Relaxed structures: Hf3Nb3TiC7

One point defect at a time was put into Hf3Nb3TiC7: C vacancy (site 2 of 7); C vacancy (site 3 of 7); Nb-on-Hf antisite (site 3 of 3). The perfect cell has 42 atoms. Its lattice was held, and the atoms relaxed.

A neutral C vacancy (site 2 of 7) in Hf3Nb3TiC7 (Cm), 42-atom cell, relaxed in r2SCAN:
41
Lattice="4.8078 -2.7758 0 0 5.5515 0 -1.6026 0.9253 18.2671" pbc="T T T"
Hf 3.205 0 0.013
Hf 1.602 2.776 0.013
C 1.602 -0.925 1.325
C 0 1.851 1.326
C 3.205 1.851 1.326
Hf 3.208 -1.852 2.676
Hf 1.599 0.924 2.674
Hf -0.001 3.705 2.674
C 0 0 4.033
C 3.204 0 4.039
C 1.603 2.777 4.039
Nb 1.601 -0.924 5.332
Nb 3.203 1.847 5.333
Nb 0.001 1.854 5.333
C 3.206 -1.851 6.596
C 1.602 0.925 6.586
C 0 3.702 6.586
Ti -0.009 0.005 7.815
Ti 3.205 -0.01 7.817
Ti 1.612 2.781 7.817
C 1.608 -0.928 9.049
C -0.005 1.848 9.049
C 3.205 1.856 9.049
Hf 1.603 0.925 10.33
Hf 0.001 3.701 10.33
Hf 3.207 -1.851 10.419
C 0.003 -0.002 11.77
C 3.205 0.003 11.772
C 1.6 2.774 11.772
Nb 1.476 -0.852 13
Nb 3.206 1.704 12.999
Nb 0.127 1.923 12.999
C 1.603 0.925 14.31
C 0 3.701 14.31
Nb 0.124 -0.072 15.625
Nb 3.206 0.143 15.624
Nb 1.479 2.704 15.624
C 1.597 -0.922 16.863
C 3.205 1.844 16.862
C 0.005 1.853 16.862
Hf 3.205 -1.85 18.196

A neutral C vacancy (site 2 of 7) in Hf3Nb3TiC7 (Cm), 42-atom cell, relaxed in PBEsol:
41
Lattice="4.7729 -2.7556 0 0 5.5113 0 -1.591 0.9185 18.1363" pbc="T T T"
Hf 3.182 0 0.007
Hf 1.591 2.756 0.007
C 1.59 -0.918 1.318
C 0 1.836 1.318
C 3.183 1.838 1.318
Hf 3.184 -1.838 2.659
Hf 1.588 0.918 2.658
Hf 0 3.677 2.658
C 0 0 4.013
C 3.181 0 4.018
C 1.591 2.756 4.018
Nb 1.59 -0.918 5.3
Nb 0.001 1.84 5.3
Nb 3.18 1.835 5.3
C 1.59 0.919 6.545
C -0.001 3.675 6.545
C 3.182 -1.837 6.552
Ti -0.006 0.004 7.761
Ti 3.182 -0.007 7.763
Ti 1.597 2.759 7.763
C 1.597 -0.922 8.975
C -0.006 1.834 8.975
C 3.182 1.844 8.975
Hf 3.183 -1.838 10.336
Hf 1.591 0.918 10.26
Hf 0.001 3.674 10.26
C 0.001 -0.001 11.685
C 3.182 0.001 11.687
C 1.59 2.755 11.687
Nb 1.473 -0.85 12.903
Nb 3.182 1.701 12.903
Nb 0.118 1.905 12.903
C 1.591 0.918 14.205
C 0.001 3.674 14.205
Nb 0.117 -0.067 15.51
Nb 3.182 0.134 15.51
Nb 1.475 2.688 15.51
C 1.588 -0.917 16.738
C 0.003 1.839 16.737
C 3.182 1.833 16.737
Hf 3.182 -1.837 18.07

A neutral C vacancy (site 3 of 7) in Hf3Nb3TiC7 (Cm), 42-atom cell, relaxed in r2SCAN:
41
Lattice="4.8078 -2.7758 0 0 5.5515 0 -1.6026 0.9253 18.2671" pbc="T T T"
C 1.602 -0.925 1.327
C 0 1.85 1.318
C 3.205 1.851 1.327
Hf 1.604 0.924 2.689
Hf 0 3.703 2.689
Hf 3.204 3.7 2.689
C 0 0 4.035
C 3.205 0 4.036
C 1.603 2.776 4.035
Nb 1.608 -0.922 5.344
Nb 3.205 1.845 5.344
Nb -0.005 1.853 5.344
C 3.206 -1.85 6.601
C 1.602 0.925 6.601
C 0 3.7 6.601
Ti 0 0 7.778
Ti 3.205 0 7.831
Ti 1.602 2.776 7.778
C 1.602 -0.925 9.074
C 0.001 1.85 9.074
C 3.205 1.851 9.074
Hf 1.533 0.966 10.323
Hf 3.205 3.621 10.323
Hf 0.069 3.741 10.323
C 0 0 11.734
C 1.602 2.776 11.734
Nb 0.13 1.775 13.09
Nb 3.205 2.001 13.091
Nb 1.472 4.552 13.091
C 3.205 -1.845 14.282
C 1.607 0.923 14.282
C -0.005 3.699 14.282
Nb 3.205 0 15.505
Nb 0.001 0.001 15.618
Nb 1.602 2.774 15.618
C 0.006 1.847 16.88
C 3.205 1.857 16.879
C 1.597 4.624 16.879
Hf 3.205 -1.846 18.244
Hf 1.606 0.923 18.245
Hf -0.004 3.699 18.244

A neutral C vacancy (site 3 of 7) in Hf3Nb3TiC7 (Cm), 42-atom cell, relaxed in PBEsol:
41
Lattice="4.7729 -2.7556 0 0 5.5113 0 -1.591 0.9185 18.1363" pbc="T T T"
C 1.591 -0.919 1.319
C 0.001 1.837 1.312
C 3.182 1.837 1.319
Hf 1.592 0.918 2.673
Hf 0 3.675 2.673
Hf 3.181 3.674 2.673
C 0 0 4.013
C 3.182 0 4.015
C 1.591 2.756 4.013
Nb 1.595 -0.916 5.31
Nb -0.004 1.839 5.31
Nb 3.182 1.832 5.31
C 3.183 -1.836 6.559
C 1.591 0.919 6.559
C 0 3.673 6.559
Ti 0 0 7.726
Ti 1.591 2.755 7.726
Ti 3.182 0 7.774
C 0.002 1.836 8.999
C 3.182 1.84 8.999
C 1.588 4.591 8.999
Hf 1.526 0.956 10.251
Hf 3.182 3.6 10.251
Hf 0.064 3.711 10.251
C 0 0 11.65
C 1.591 2.755 11.65
Nb 0.121 1.767 12.99
Nb 3.182 1.976 12.991
Nb 1.47 4.523 12.991
C 3.182 -1.832 14.179
C 1.595 0.916 14.179
C -0.004 3.672 14.179
Nb 3.182 0 15.402
Nb 0.001 0.001 15.499
Nb 1.59 2.755 15.499
C 0.002 1.836 16.754
C 3.182 1.84 16.754
C 1.589 4.592 16.754
Hf 3.182 -1.834 18.111
Hf 1.594 0.917 18.112
Hf -0.003 3.672 18.111

A neutral Nb-on-Hf antisite (site 3 of 3) in Hf3Nb3TiC7 (Cm), 42-atom cell, relaxed in r2SCAN:
42
Lattice="4.8078 -2.7758 0 0 5.5515 0 -1.6026 0.9253 18.2671" pbc="T T T"
C 1.619 -0.935 1.345
C -0.017 1.841 1.345
C 3.205 1.87 1.345
Nb 3.204 -1.85 2.696
Hf 1.602 0.926 2.681
Hf -0.001 3.701 2.681
C -0.01 0.006 4.009
C 3.205 -0.012 4.009
C 1.613 2.782 4.009
Nb 1.598 -0.922 5.302
Nb 3.205 1.844 5.302
Nb 0.005 1.854 5.302
C 3.205 -1.85 6.57
C 1.602 0.925 6.584
C 0 3.701 6.584
Ti 0.004 -0.002 7.796
Ti 3.206 0.004 7.796
Ti 1.6 2.773 7.796
C 1.602 -0.925 9.046
C 3.205 1.85 9.045
C 0.001 1.851 9.045
Hf 3.205 -1.85 10.365
Hf 1.603 0.925 10.369
Hf 0 3.701 10.369
C -0.001 0 11.752
C 3.206 0.001 11.752
C 1.602 2.775 11.752
Nb 1.602 -0.925 13.061
Nb 0 1.851 13.054
Nb 3.205 1.85 13.054
C 3.206 -1.851 14.319
C 1.603 0.926 14.319
C -0.001 3.701 14.319
Nb -0.003 0.002 15.59
Nb 3.209 0.002 15.59
Nb 1.603 2.772 15.59
C 1.603 -0.925 16.903
C 0 1.851 16.896
C 3.205 1.85 16.896
Hf -1.601 0.924 18.255
Hf 1.603 0.927 18.255
Hf -0.001 3.7 18.255

A neutral Nb-on-Hf antisite (site 3 of 3) in Hf3Nb3TiC7 (Cm), 42-atom cell, relaxed in PBEsol:
42
Lattice="4.7729 -2.7556 0 0 5.5113 0 -1.591 0.9185 18.1363" pbc="T T T"
C 1.609 -0.929 1.34
C -0.018 1.827 1.34
C 3.182 1.858 1.34
Nb 3.181 -1.836 2.671
Hf 1.59 0.919 2.666
Hf -0.001 3.675 2.666
C -0.011 0.007 3.988
C 3.182 -0.013 3.988
C 1.603 2.762 3.988
Nb 1.587 -0.916 5.27
Nb 0.004 1.839 5.269
Nb 3.182 1.833 5.269
C 3.182 -1.837 6.528
C 1.591 0.919 6.54
C 0 3.674 6.54
Ti 0.003 -0.002 7.741
Ti 3.183 0.002 7.742
Ti 1.59 2.754 7.742
C 1.591 -0.918 8.971
C 0.001 1.837 8.97
C 3.182 1.836 8.97
Hf 3.182 -1.837 10.291
Hf 1.591 0.918 10.293
Hf 0 3.674 10.293
C -0.001 0 11.668
C 3.182 0 11.668
C 1.591 2.755 11.668
Nb 1.59 -0.918 12.959
Nb 0 1.838 12.955
Nb 3.181 1.837 12.955
C 3.182 -1.837 14.215
C 1.591 0.919 14.214
C -0.001 3.674 14.214
Nb -0.001 0.001 15.481
Nb 3.184 0.001 15.481
Nb 1.591 2.753 15.481
C 1.591 -0.918 16.776
C 0 1.837 16.77
C 3.182 1.837 16.77
Hf -1.588 0.917 18.125
Hf 1.591 0.921 18.125
Hf -0.003 3.673 18.125
